Crystal record: Ti2PtIrCu2Al2 (P-4m2)

Ti2PtIrCu2Al2 was built from Ti2PtNiCu2Al2 (P-4m2) by replacing Ni by Ir.

How was it computed?
Our DFT code relaxed the cell in r2SCAN, with our DFT code's soft PAW datasets, plane waves to 500 eV, Gaussian smearing of 0.1 eV. A copy was also relaxed with PBEsol (our DFT code).

Computing times, on virtual CPUs of a shared AMD EPYC server
Method | k-points | One run
r2SCAN (our DFT code) | 9×9×6 | 56 s on 1 CPU
PBEsol (our DFT code) | 9×9×6 | 39 s on 1 CPU
SCAN (VASP) | 9×9×6 | not given
HSE06 (our DFT code) | 7×7×5 | 50 s on 4 CPUs
One run is the wall time to compute the 8-atom cell from scratch, at fixed geometry with those k-points, plus any analysis of its bands, orbitals and charges, which differs between methods.

The resistivity is only the part that phonons cause in a perfect, ordered crystal, by the Boltzmann equation with harmonic phonons and no thermal expansion. In tests, half of 74 compounds measured 1.1 to 2 times r2SCAN's value, or 1.2 to 2.1 times PBEsol's, in part from their defects. A quarter measured more, carbides often several times as much, and a few about a third less than was computed. Spin-orbit coupling is left out, and can matter with Ir or Pt: in tests with Ta, W, Re, Ir and Pt, leaving it out put the resistivity 4 to 36% low. With a mean free path under about 3 nm a real metal's resistivity begins to saturate. That is left out, and may be why PBEsol puts titanium's and vanadium's about 25% high. Vanadium's is 60% high in r2SCAN, which makes its coupling too strong. The mean over directions is the inverse of the mean conductivity, and is near a polycrystal's value.

Where are the atoms?
data_Ti2PtIrCu2Al2
_symmetry_space_group_name_H-M 'P-4m2'
_symmetry_Int_Tables_number 115
_cell_length_a 4.306
_cell_length_b 4.306
_cell_length_c 6.082
_cell_angle_alpha 90
_cell_angle_beta 90
_cell_angle_gamma 90
loop_
_atom_site_label
_atom_site_fract_x
_atom_site_fract_y
_atom_site_fract_z
Al1 0.5 0 0.2482
Ti1 0 0.5 0.2451
Ir1 0 0 0
Cu1 0.5 0.5 0
Cu2 0 0 0.5
Pt1 0.5 0.5 0.5

What does the calculation predict?
Method | Formation energy (eV/atom) | Volume per atom (Å³) | Resistivity from phonons at 300 K (mean over directions), in μΩ cm | Bulk modulus (GPa)
r2SCAN | −0.755 | 14.10 | 75.8 | n/a
PBEsol | −0.690 | 13.93 | 85.7 | 187

It has no band gap in r2SCAN. It has none in HSE06 either.

What is known of its stability?
At 0 K, r2SCAN finds no imaginary vibration in a supercell of 144 atoms, though the machine-learned potential SevenNet-0 finds almost no stiffness against one strain.